Cu2FeSiS4 (I-42m)

This crystal was built from Cu2CoSiS4 (I-42m) by replacing Co by Fe.

How was it computed?
Our DFT code relaxed the cell in r2SCAN, with our DFT code's soft PAW datasets, plane waves to 500 eV, Gaussian smearing of 0.1 eV. A copy was also relaxed with the hybrid HSE06 (our DFT code) and PBEsol (our DFT code).

Computing times, on virtual CPUs of a shared AMD EPYC server
Method | k-points | One run
r2SCAN (our DFT code) | 11×11×11 | 3.6 min on 2 CPUs
PBEsol (our DFT code) | 11×11×11 | 4.1 min on 1 CPU
rMS-RPBEl (VASP) | 11×11×11 | not given
r2SCAN (our DFT code, second run) | 11×11×11 | 2.8 min on 1 CPU
HSE06 (our DFT code) | 10×10×10 | 2.4 min on 16 CPUs
HISS (our DFT code) | 10×10×10 | 2.1 min on 16 CPUs
HSE06 (VASP) | 6×6×6 | not given
PBEsol+DMFT (w2dynamics) | 8×8×8 | not given
One run is the wall time to compute the 8-atom cell from scratch, at fixed geometry with those k-points, plus any analysis of its bands, orbitals and charges, which differs between methods. DMFT's k-points and times are for primitive cells, which can have fewer atoms, and one run covers its bands and all the iterations of its loop.

The formation energy's elemental references include the S8 molecule. Bulk Cu2FeSiS4 was computed with parallel spins. At its relaxed geometry under PBEsol, the lower of two antiparallel starts ends about 30 meV per magnetic atom lower, so the moment, gap and stability given are not the ground state's.

Where are the atoms?
data_Cu2FeSiS4
_symmetry_space_group_name_H-M 'I-42m'
_symmetry_Int_Tables_number 121
_cell_length_a 5.264
_cell_length_b 5.264
_cell_length_c 10.3
_cell_angle_alpha 90
_cell_angle_beta 90
_cell_angle_gamma 90
loop_
_atom_site_label
_atom_site_fract_x
_atom_site_fract_y
_atom_site_fract_z
Si1 0 0 0.5
S1 0.2651 0.2651 0.122
Fe1 0 0 0
Cu1 0 0.5 0.25

What does the calculation predict?
Band gap (eV): r2SCAN gives 0.65, HSE06 gives 2.24, PBEsol gives 0.00
Formation energy (eV/atom): r2SCAN gives −0.598, HSE06 gives −0.689, PBEsol gives −0.451
Spin moment per atom (μB): r2SCAN gives 0.50, HSE06 gives 0.50, PBEsol gives 0.50
Volume per atom (Å³): r2SCAN gives 17.84, HSE06 gives 18.38, PBEsol gives 17.23

In r2SCAN the valence edge is mainly S p and Cu d; the conduction edge is mainly Fe d. The hybrid HISS in our DFT code disagrees on the band gap, giving 2.93 eV. Dynamical mean-field theory (PBEsol+DMFT in w2dynamics; U = 6.6 eV and J = 0.82 eV on Fe d; a static U of 3 eV on S p) describes the paramagnet at 600 K. Such results depend on U and J, and a gap is typically 0.6 eV off. The paramagnet is an insulator, whose states are 71% Fe d just below the gap and 53% just above. It has a gap of about 1.6 eV and unscreened d moments of up to 3.8 μB.

What has been measured?
A sample of this composition has been made, with a cell that fits Pmn21 (Messegee et al., 2023).

What is known of its stability?
At 0 K, r2SCAN finds no imaginary vibration at the zone centre.